Relaxed structures: Hg3SeTe2

In Hg3SeTe2, every Hg atom was replaced by Mg, Zn or Cd. Each began in the structure of Hg3SeTe2, and the atoms and the lattice relaxed within its symmetry.

Hg3SeTe2 (C2), relaxed in PBEsol (GPAW):
{"group": "C2", "cell": {"a": 7.608, "b": 4.491, "c": 9.981, "beta": 90.5}, "sites": [["Hg", "2b", 0, 0.3597, 0.5], ["Hg", "4c", 0.1727, 0.8205, 0.1579], ["Se", "2a", 0, 0.472, 0], ["Te", "4c", 0.2266, 0.7636, 0.6725]]}

Hg3SeTe2 (C2), relaxed in LDA (VASP):
{"group": "C2", "cell": {"a": 7.504, "b": 4.422, "c": 9.899, "beta": 90.29}, "sites": [["Hg", "2b", 0, 0.3559, 0.5], ["Hg", "4c", 0.1756, 0.8197, 0.1572], ["Se", "2a", 0, 0.4658, 0], ["Te", "4c", 0.222, 0.7694, 0.673]]}

Hg3SeTe2 (C2), relaxed in r2SCAN (VASP):
{"group": "C2", "cell": {"a": 7.877, "b": 4.684, "c": 10.201, "beta": 91.67}, "sites": [["Hg", "2b", 0, 0.3187, 0.5], ["Hg", "4c", 0.1437, 0.8464, 0.1597], ["Se", "2a", 0, 0.5044, 0], ["Te", "4c", 0.2413, 0.7421, 0.6693]]}

Hg3SeTe2 (C2), relaxed in LC-ωPBE (VASP):
{"group": "C2", "cell": {"a": 7.549, "b": 4.766, "c": 10.125, "beta": 94.09}, "sites": [["Hg", "2b", 0, 0.3652, 0.5], ["Hg", "4c", 0.1364, 0.844, 0.1627], ["Se", "2a", 0, 0.5086, 0], ["Te", "4c", 0.2438, 0.7191, 0.6637]]}

Mg3SeTe2 (P-3m1), relaxed in r2SCAN (VASP):
{"group": "P-3m1", "cell": {"a": 4.094, "c": 10.028}, "sites": [["Mg", "1b", 0, 0, 0.5], ["Mg", "2d", "1/3", "2/3", 0.1525], ["Se", "1a", 0, 0, 0], ["Te", "2d", "1/3", "2/3", 0.6735]]}

Mg3SeTe2 (P-3m1), relaxed in LDA (SIESTA):
{"group": "P-3m1", "cell": {"a": 4.067, "c": 9.948}, "sites": [["Mg", "1b", 0, 0, 0.5], ["Mg", "2d", "1/3", "2/3", 0.8473], ["Se", "1a", 0, 0, 0], ["Te", "2d", "1/3", "2/3", 0.3265]]}

Zn3SeTe2 (C222), relaxed in PBEsol (GPAW):
{"group": "C222", "cell": {"a": 4.217, "b": 7.114, "c": 9.342}, "sites": [["Se", "2b", 0, 0.5, 0], ["Te", "4k", 0.25, 0.25, 0.6742], ["Zn", "2c", 0, 0.5, 0.5], ["Zn", "4k", 0.25, 0.25, 0.1538]]}

Zn3SeTe2 (C222), relaxed in LDA (VASP):
{"group": "C222", "cell": {"a": 4.184, "b": 7.058, "c": 9.255}, "sites": [["Se", "2b", 0, 0.5, 0], ["Te", "4k", 0.25, 0.25, 0.6745], ["Zn", "2c", 0, 0.5, 0.5], ["Zn", "4k", 0.25, 0.25, 0.1533]]}

Zn3SeTe2 (C222), relaxed in LC-ωPBE (VASP):
{"group": "C222", "cell": {"a": 4.173, "b": 7.046, "c": 9.377}, "sites": [["Se", "2b", 0, 0.5, 0], ["Te", "4k", 0.25, 0.25, 0.6739], ["Zn", "2c", 0, 0.5, 0.5], ["Zn", "4k", 0.25, 0.25, 0.1544]]}

Cd3SeTe2 (C222), relaxed in PBEsol (GPAW) (doubtful):
{"group": "C222", "cell": {"a": 4.486, "b": 7.531, "c": 10.038}, "sites": [["Cd", "2c", 0, 0.5, 0.5], ["Cd", "4k", 0.25, 0.25, 0.1548], ["Se", "2b", 0, 0.5, 0], ["Te", "4k", 0.25, 0.25, 0.6747]]}

Cd3SeTe2 (started in C222), relaxed in LDA (SIESTA):
{"group": "C2", "cell": {"a": 7.485, "b": 4.458, "c": 10.096, "beta": 90.01}, "sites": [["Cd", "2b", 0, 0.499, 0.5], ["Cd", "4c", 0.2496, 0.7504, 0.1546], ["Se", "2a", 0, 0.4996, 0], ["Te", "4c", 0.2497, 0.7503, 0.6748]]}

Cd3SeTe2 (C2), held on the lattice of Hg3SeTe2, relaxed in PBEsol (GPAW):
{"group": "C2", "cell": {"a": 7.608, "b": 4.493, "c": 9.982, "beta": 90.52}, "sites": [["Cd", "2b", 0, 0.4915, 0.5], ["Cd", "4c", 0.2481, 0.7538, 0.1542], ["Se", "2a", 0, 0.4972, 0], ["Te", "4c", 0.2487, 0.7518, 0.6743]]}

Cd3SeTe2 (C2), held on the lattice of Hg3SeTe2, relaxed in r2SCAN (VASP):
{"group": "C2", "cell": {"a": 7.879, "b": 4.68, "c": 10.199, "beta": 91.63}, "sites": [["Cd", "2b", 0, 0.497, 0.5], ["Cd", "4c", 0.2489, 0.253, 0.8455], ["Se", "2a", 0, 0.4977, 0], ["Te", "4c", 0.2485, 0.2497, 0.3254]]}

Cd3SeTe2 (C2), held on the lattice of Hg3SeTe2, relaxed in LDA (SIESTA):
{"group": "C2", "cell": {"a": 7.399, "b": 4.361, "c": 10.05, "beta": 90.15}, "sites": [["Cd", "2b", 0, 0.3726, 0.5], ["Cd", "4c", 0.2041, 0.8015, 0.156], ["Se", "2a", 0, 0.4604, 0], ["Te", "4c", 0.2124, 0.7821, 0.672]]}
